Relaxed structures: MgTa2O6

The amount of Zr in MgTa2O6 was varied, by putting it in place of one Ta atom in cells of 36 and 18 atoms. In each cell the atoms and the lattice relaxed.

Zr substituting for Ta in MgTa2O6 (P42/mnm), 12.5% Zr, relaxed in PBEsol (VASP):
36
Lattice="-4.7542 4.7542 0 -4.7326 -4.7326 0 4.7434 -0.0108 9.2386" pbc="T T T"
Mg -4.743 0.011 0.022
Mg 0 0 0.003
O -6.188 -1.434 0.095
O -3.299 1.456 0.095
Ta -2.366 -2.366 1.535
Ta -2.377 2.377 1.53
O -3.771 -0.961 1.648
O -5.715 0.983 1.648
O -0.962 0.962 1.641
O -3.792 3.792 1.641
O -3.326 -3.326 2.978
O -6.148 -1.393 3.024
O -1.407 -1.407 2.978
O -3.339 1.415 3.024
Ta -4.743 0.011 3.103
Ta 0 0 3.075
Mg -2.366 -2.366 4.606
O -3.841 -0.892 4.617
O 0.904 -0.904 4.6
O -5.646 0.913 4.617
O -0.904 0.904 4.6
Mg -2.377 2.377 4.606
O -1.385 -1.385 6.14
O 1.385 1.385 6.14
Ta -4.743 0.011 6.198
Ta 0 0 6.155
O -3.327 1.427 6.233
O -1.427 3.327 6.233
O -0.912 -3.821 7.62
O 0.965 -0.965 7.608
O -3.821 -0.912 7.62
O -0.965 0.965 7.608
Zr -2.366 -2.366 7.675
Ta -2.377 2.377 7.675
O -3.273 1.481 9.232
O -1.481 3.273 9.232

Zr substituting for Ta in MgTa2O6 (P42/mnm), 25% Zr, relaxed in PBEsol (VASP):
18
Lattice="4.7579 -0.0241 0 -0.0241 4.7579 0 0 0 9.2996" pbc="T T T"
Mg 0 0 0.019
O 1.448 1.448 0.091
O 3.286 3.286 0.091
Ta 2.367 2.367 1.531
O 3.781 0.953 1.679
O 0.953 3.781 1.679
O 1.404 1.404 3.025
O 3.33 3.33 3.025
Ta 0 0 3.125
O 3.851 0.883 4.63
Mg 2.367 2.367 4.625
O 0.883 3.851 4.63
Ta 0 0 6.225
O 1.394 1.394 6.17
O 3.34 3.34 6.17
O 3.829 0.904 7.66
Zr 2.367 2.367 7.714
O 0.904 3.829 7.66
